Relaxed structures: W3MoTe8

Hydrostatic pressure was applied to W3MoTe8. The atoms and the lattice relaxed at each pressure.

W3MoTe8 (Pm), at 0.5 GPa, relaxed in PBE+D3(BJ) (VASP):
{"group": "Pm", "cell": {"a": 6.274, "b": 3.483, "c": 13.364, "beta": 90.04}, "sites": [["Mo", "1b", 0.0373, 0.5, 0.4843], ["Te", "1a", 0.1409, 0, 0.3367], ["Te", "1a", 0.3563, 0, 0.8855], ["Te", "1a", 0.7033, 0, 0.1491], ["Te", "1a", 0.7891, 0, 0.5994], ["Te", "1b", 0.2109, 0.5, 0.1001], ["Te", "1b", 0.2969, 0.5, 0.6477], ["Te", "1b", 0.6436, 0.5, 0.3856], ["Te", "1b", 0.8594, 0.5, 0.836], ["W", "1a", 0.3954, 0, 0.4998], ["W", "1a", 0.9613, 0, 0.9847], ["W", "1b", 0.6057, 0.5, 0.0006]]}

W3MoTe8 (Pm), at 1 GPa, relaxed in PBE+D3(BJ) (VASP):
{"group": "Pm", "cell": {"a": 6.267, "b": 3.478, "c": 13.271, "beta": 90.04}, "sites": [["Mo", "1b", 0.0365, 0.5, 0.4843], ["Te", "1a", 0.1404, 0, 0.3357], ["Te", "1a", 0.3569, 0, 0.8849], ["Te", "1a", 0.7039, 0, 0.1501], ["Te", "1a", 0.7883, 0, 0.5999], ["Te", "1b", 0.2117, 0.5, 0.1007], ["Te", "1b", 0.2963, 0.5, 0.6487], ["Te", "1b", 0.643, 0.5, 0.3851], ["Te", "1b", 0.86, 0.5, 0.8349], ["W", "1a", 0.3949, 0, 0.4999], ["W", "1a", 0.9621, 0, 0.9847], ["W", "1b", 0.6063, 0.5, 0.0006]]}

W3MoTe8 (Pm), at 1.5 GPa, relaxed in PBE+D3(BJ) (VASP):
{"group": "Pm", "cell": {"a": 6.261, "b": 3.472, "c": 13.191, "beta": 90.04}, "sites": [["Mo", "1b", 0.0352, 0.5, 0.4844], ["Te", "1a", 0.1394, 0, 0.3349], ["Te", "1a", 0.358, 0, 0.8844], ["Te", "1a", 0.7048, 0, 0.1509], ["Te", "1a", 0.7871, 0, 0.6004], ["Te", "1b", 0.2129, 0.5, 0.1012], ["Te", "1b", 0.2953, 0.5, 0.6496], ["Te", "1b", 0.642, 0.5, 0.3846], ["Te", "1b", 0.8609, 0.5, 0.834], ["W", "1a", 0.3939, 0, 0.4999], ["W", "1a", 0.9634, 0, 0.9846], ["W", "1b", 0.6073, 0.5, 0.0005]]}

W3MoTe8 (Pm), at 2 GPa, relaxed in PBE+D3(BJ) (VASP):
{"group": "Pm", "cell": {"a": 6.254, "b": 3.468, "c": 13.113, "beta": 90.02}, "sites": [["Mo", "1b", 0.0324, 0.5, 0.4844], ["Te", "1a", 0.1373, 0, 0.334], ["Te", "1a", 0.3606, 0, 0.8839], ["Te", "1a", 0.7069, 0, 0.1518], ["Te", "1a", 0.7845, 0, 0.6009], ["Te", "1b", 0.2155, 0.5, 0.1017], ["Te", "1b", 0.293, 0.5, 0.6504], ["Te", "1b", 0.6395, 0.5, 0.3841], ["Te", "1b", 0.8631, 0.5, 0.8332], ["W", "1a", 0.3915, 0, 0.4999], ["W", "1a", 0.9661, 0, 0.9846], ["W", "1b", 0.6097, 0.5, 0.0005]]}
